Relaxed structures: PbCl2

One point defect at a time was put into PbCl2: Cl vacancy (3-fold site); Cl vacancy (4-fold site); Pb vacancy. The perfect cell has 24 atoms. Its lattice was held, and the atoms relaxed.

A neutral Cl vacancy (3-fold site) in PbCl2 (Pnma), 24-atom cell, spin-polarized, relaxed in PBEsol:
23
Lattice="-7.5457 4.4865 0 7.5457 4.4865 0 0 -4.4865 -9.0747" pbc="T T T"
Pb -1.846 -1.222 -8.27
Cl 1.256 -1.155 -8.294
Cl 1.256 3.398 -8.294
Pb -1.846 3.465 -8.27
Cl 3.786 1.122 -7.692
Cl -0.302 5.608 -6.097
Cl -0.232 1.122 -5.979
Cl -2.886 3.266 -5.363
Cl 4.659 3.464 -5.363
Pb 1.653 -1.05 -5.293
Pb 1.653 3.293 -5.293
Cl -5.028 1.122 -3.791
Pb -1.908 5.608 -3.8
Cl 2.573 1.122 -3.721
Pb -1.951 1.122 -3.622
Cl -0.109 -1.17 -3.147
Cl -0.109 3.413 -3.147
Cl -3.495 3.239 -1.54
Cl 4.051 3.491 -1.54
Pb 2.009 5.608 -0.825
Cl -0.864 1.122 -0.714
Cl -1.021 5.608 -0.718
Pb -4.944 5.608 -0.489

A neutral Cl vacancy (4-fold site) in PbCl2 (Pnma), 24-atom cell, spin-polarized, relaxed in PBEsol:
23
Lattice="-7.5457 4.4865 0 7.5457 4.4865 0 0 -4.4865 -9.0747" pbc="T T T"
Cl 1.034 -1.122 -8.357
Cl 1.08 3.365 -8.403
Pb -1.964 3.365 -8.347
Pb -2.087 -1.122 -8.121
Cl -3.924 1.11 -7.642
Cl 3.622 1.133 -7.642
Cl -0.244 1.426 -5.933
Cl -0.244 5.304 -5.933
Pb 2.065 3.365 -5.48
Pb 1.232 -1.122 -5.285
Cl 5.027 3.365 -5.171
Cl 2.843 0.895 -4.074
Cl -4.703 1.348 -4.074
Pb -1.844 1.574 -3.619
Pb -1.844 5.156 -3.619
Cl 0.577 3.365 -2.952
Cl 0.212 -1.122 -2.821
Cl 3.876 3.365 -1.455
Cl -3.647 3.365 -1.44
Pb 1.907 1.146 -0.934
Pb 1.907 5.584 -0.934
Cl -1.089 1.158 -0.704
Cl -1.089 5.571 -0.704

A neutral Pb vacancy in PbCl2 (Pnma), 24-atom cell, relaxed in PBEsol:
23
Lattice="-7.5457 4.4865 0 7.5457 4.4865 0 0 -4.4865 -9.0747" pbc="T T T"
Cl 1.115 0.122 -8.799
Cl 1.524 3.368 -8.425
Pb -3.072 -1.538 -8.223
Pb -1.805 3.2 -8.137
Cl 3.413 0.324 -7.794
Cl -3.96 1.337 -7.666
Cl -0.131 5.652 -6.003
Cl -0.178 1.252 -5.924
Pb 1.818 -1.183 -5.261
Cl 4.82 3.369 -5.306
Pb 1.646 3.52 -5.296
Cl -2.699 3.41 -5.218
Cl 2.701 1.19 -3.922
Cl -4.879 1.171 -3.718
Pb -1.799 1.158 -3.631
Pb -1.86 5.694 -3.642
Cl 0.128 -0.983 -3.036
Cl 0.068 3.296 -3.045
Cl -3.501 3.766 -1.735
Cl 4.438 2.904 -1.537
Pb 2.054 1.121 -1.014
Cl -1.133 1.219 -0.434
Cl -0.884 4.849 -0.312
